Relaxed structures: WMoS3Se

In WMoS3Se, every Mo atom was replaced by Ti, Nb, Ta or Re. Each began in the structure of WMoS3Se, and the atoms and the lattice relaxed within its symmetry.

WNbS3Se (Cm), relaxed in PBE+D3(BJ) (VASP):
{"group": "Cm", "cell": {"a": 23.908, "b": 3.264, "c": 5.66, "beta": 94.6}, "sites": [["Nb", "2a", 0.252, 0.5, 0.247], ["Nb", "2a", 0.4959, 0.5, 0.9897], ["S", "2a", 0.1866, 0, 0.058], ["S", "2a", 0.1879, 0.5, 0.5676], ["S", "2a", 0.3162, 0.5, 0.6117], ["S", "2a", 0.3178, 0, 0.1019], ["S", "2a", 0.4308, 0, 0.8053], ["S", "2a", 0.4334, 0.5, 0.3145], ["Se", "2a", 0.0674, 0, 0.3583], ["Se", "2a", 0.07, 0.5, 0.8539], ["W", "2a", 0.2519, 0, 0.7547], ["W", "2a", 0.4962, 0, 0.5061]]}
